Relaxed structures: MgCdSn2O6

In MgCdSn2O6, one Cd atom in 4 was replaced by Zn, In or Tl. All runs used one cell of 40 atoms, in which the atoms and the lattice relaxed.

Zn substituting for Cd in MgCdSn2O6 (R3), 1 in 4, relaxed in PBEsol (VASP):
{"group": "R3", "cell": {"a": 10.749, "c": 14.352}, "sites": [["Cd", "9b", 0.1668, 0.3341, 0.7025], ["Mg", "3a", 0, 0, 0.6425], ["Mg", "9b", 0.1675, 0.8307, 0.9762], ["O", "9b", 0.0018, 0.8478, 0.247], ["O", "9b", 0.0117, 0.3348, 0.5755], ["O", "9b", 0.013, 0.8343, 0.5786], ["O", "9b", 0.0331, 0.6811, 0.0838], ["O", "9b", 0.0348, 0.1817, 0.0841], ["O", "9b", 0.1545, 0.0213, 0.7494], ["O", "9b", 0.1602, 0.4803, 0.0832], ["O", "9b", 0.1641, 0.6769, 0.5764], ["Sn", "3a", 0, 0, 0.155], ["Sn", "3a", 0, 0, 0.8515], ["Sn", "9b", 0.0023, 0.5011, 0.1511], ["Sn", "9b", 0.1662, 0.8318, 0.1851], ["Zn", "3a", 0, 0, 0.3721]]}

In substituting for Cd in MgCdSn2O6 (R3), 1 in 4, relaxed in PBEsol (VASP):
{"group": "R3", "cell": {"a": 10.826, "c": 14.423}, "sites": [["Cd", "9b", 0.0025, 0.5017, 0.3701], ["In", "3a", 0, 0, 0.362], ["Mg", "3a", 0, 0, 0.6431], ["Mg", "9b", 0.0032, 0.5015, 0.6426], ["O", "9b", 0.0124, 0.3349, 0.5759], ["O", "9b", 0.0127, 0.8347, 0.5782], ["O", "9b", 0.0342, 0.1834, 0.084], ["O", "9b", 0.0345, 0.6824, 0.0848], ["O", "9b", 0.1511, 0.1498, 0.2469], ["O", "9b", 0.1542, 0.0223, 0.7499], ["O", "9b", 0.1551, 0.4761, 0.0832], ["O", "9b", 0.165, 0.6772, 0.5773], ["Sn", "3a", 0, 0, 0.1474], ["Sn", "3a", 0, 0, 0.8513], ["Sn", "9b", 0.0002, 0.5011, 0.1527], ["Sn", "9b", 0.1664, 0.8327, 0.1865]]}

Tl substituting for Cd in MgCdSn2O6 (R3), 1 in 4, relaxed in PBEsol (VASP):
{"group": "R3", "cell": {"a": 10.843, "c": 14.474}, "sites": [["Cd", "9b", 0.0007, 0.5005, 0.371], ["Mg", "3a", 0, 0, 0.6431], ["Mg", "9b", 0.003, 0.5011, 0.6424], ["O", "9b", 0.0118, 0.835, 0.5762], ["O", "9b", 0.0124, 0.334, 0.5774], ["O", "9b", 0.0337, 0.1802, 0.0837], ["O", "9b", 0.0345, 0.6801, 0.0839], ["O", "9b", 0.1406, 0.461, 0.083], ["O", "9b", 0.1527, 0.0203, 0.7508], ["O", "9b", 0.1573, 0.1538, 0.2425], ["O", "9b", 0.1661, 0.6776, 0.5775], ["Sn", "3a", 0, 0, 0.151], ["Sn", "3a", 0, 0, 0.8512], ["Sn", "9b", 0.001, 0.5005, 0.8518], ["Sn", "9b", 0.1668, 0.8318, 0.4871], ["Tl", "3a", 0, 0, 0.3733]]}
